Relaxed structures: MgHgSn2As4

In MgHgSn2As4, a fraction x of the As atoms was replaced by P. Every composition used one cell of 8 atoms with 4 of these sites, and the atoms and the lattice relaxed.

MgHgSn2As4 (I-4), relaxed in LDA (GPAW):
{"group": "I-4", "cell": {"a": 6.037, "c": 11.842}, "sites": [["As", "8g", 0.2475, 0.2501, 0.1238], ["Hg", "2d", 0, 0.5, 0.75], ["Mg", "2a", 0, 0, 0], ["Sn", "2b", 0, 0, 0.5], ["Sn", "2c", 0, 0.5, 0.25]]}

MgHgSn2As4 (I-4), relaxed in HSEsol (our DFT code):
{"group": "I-4", "cell": {"a": 6.062, "c": 11.863}, "sites": [["As", "8g", 0.2475, 0.7479, 0.3761], ["Hg", "2d", 0, 0.5, 0.75], ["Mg", "2a", 0, 0, 0], ["Sn", "2b", 0, 0, 0.5], ["Sn", "2c", 0, 0.5, 0.25]]}

MgHgSn2As3P (P1), relaxed in PBEsol (our DFT code):
8
Lattice="-3.0433 3.027 5.9313 3.0368 -2.9968 5.9126 3.0337 2.9872 -5.9158" pbc="T T T"
As 4.541 1.479 -1.467
Sn 3.001 3.012 -0.001
As 1.474 1.474 1.464
Hg 3.074 0.093 3.039
Sn -0.035 3 2.963
P -1.464 1.528 4.455
Mg 3.059 2.94 5.862
As 1.49 1.545 7.403

MgHgSn2As3P (P1), relaxed in HSE06 (VASP):
8
Lattice="-3.0435 3.0358 5.936 3.0406 -3.0085 5.9207 3.0371 3.0022 -5.9221" pbc="T T T"
As 4.527 1.481 -1.46
Sn 3.005 3.033 -0.005
Mg 0.027 5.978 -0.041
As 1.477 1.507 1.462
Hg 3.079 0.075 3.026
Sn -0.035 3.006 2.975
P -1.461 1.539 4.466
As 1.514 1.524 7.4

MgHgSn2As2P2 (C2), relaxed in PBEsol (our DFT code):
{"group": "C2", "cell": {"a": 8.427, "b": 11.75, "c": 5.923, "beta": 134.26}, "sites": [["As", "4c", 0.2485, 0.8759, 0.0081], ["Hg", "2b", 0, 0.2365, 0.5], ["Mg", "2a", 0, 0.0112, 0], ["P", "4c", 0.2392, 0.6242, 0.4912], ["Sn", "2a", 0, 0.5011, 0], ["Sn", "2b", 0, 0.751, 0.5]]}

MgHgSn2As2P2 (C2), relaxed in LDA (GPAW):
{"group": "C2", "cell": {"a": 8.352, "b": 11.641, "c": 5.871, "beta": 134.3}, "sites": [["As", "4c", 0.2477, 0.8761, 0.0069], ["Hg", "2b", 0, 0.2376, 0.5], ["Mg", "2a", 0, 0.0108, 0], ["P", "4c", 0.2398, 0.6239, 0.4921], ["Sn", "2a", 0, 0.501, 0], ["Sn", "2b", 0, 0.7505, 0.5]]}

MgHgSn2As2P2 (C2), relaxed in HSEsol (our DFT code):
{"group": "C2", "cell": {"a": 8.394, "b": 11.662, "c": 5.908, "beta": 134.42}, "sites": [["As", "4c", 0.2479, 0.876, 0.003], ["Hg", "2b", 0, 0.2388, 0.5], ["Mg", "2a", 0, 0.0099, 0], ["P", "4c", 0.2386, 0.6241, 0.4903], ["Sn", "2a", 0, 0.5014, 0], ["Sn", "2b", 0, 0.7498, 0.5]]}

MgHgSn2As2P2 (C2), relaxed in HSE06 (VASP):
{"group": "C2", "cell": {"a": 8.465, "b": 11.759, "c": 5.96, "beta": 134.49}, "sites": [["As", "4c", 0.2468, 0.8765, 0.0005], ["Hg", "2b", 0, 0.2394, 0.5], ["Mg", "2a", 0, 0.0092, 0], ["P", "4c", 0.2382, 0.6236, 0.4913], ["Sn", "2a", 0, 0.5018, 0], ["Sn", "2b", 0, 0.7494, 0.5]]}

MgHgSn2AsP3 (P1), relaxed in PBEsol (our DFT code):
8
Lattice="-2.9439 2.9654 5.8044 2.9518 -2.9837 5.8177 2.9549 2.9947 -5.8137" pbc="T T T"
P 4.431 1.491 -1.444
As 1.446 4.483 -1.449
Mg -0.028 0.066 0.064
P 1.498 1.534 1.451
Hg 2.908 -0.077 2.831
Sn 0.036 2.992 2.906
Sn 0.036 -0.021 5.818
P 1.52 1.446 7.245

MgHgSn2AsP3 (P1), relaxed in HSE06 (VASP):
8
Lattice="-2.9605 2.9712 5.8106 2.9647 -2.9922 5.8235 2.9681 2.9998 -5.8213" pbc="T T T"
P 4.429 1.484 -1.44
P 1.489 1.547 1.441
Hg 2.927 -0.065 2.849
Sn 0.035 3.001 2.899
As -1.486 1.502 4.378
Sn 0.033 -0.028 5.827
Mg 2.933 -2.937 5.877
P 1.524 1.431 7.248

MgHgSn2P4 (I-4), relaxed in LDA (GPAW):
{"group": "I-4", "cell": {"a": 5.83, "c": 11.418}, "sites": [["Hg", "2d", 0, 0.5, 0.75], ["Mg", "2a", 0, 0, 0], ["P", "8g", 0.2474, 0.7481, 0.3759], ["Sn", "2b", 0, 0, 0.5], ["Sn", "2c", 0, 0.5, 0.25]]}

MgHgSn2P4 (I-4), relaxed in HSEsol (our DFT code):
{"group": "I-4", "cell": {"a": 5.856, "c": 11.442}, "sites": [["Hg", "2d", 0, 0.5, 0.75], ["Mg", "2a", 0, 0, 0], ["P", "8g", 0.245, 0.7484, 0.3758], ["Sn", "2b", 0, 0, 0.5], ["Sn", "2c", 0, 0.5, 0.25]]}
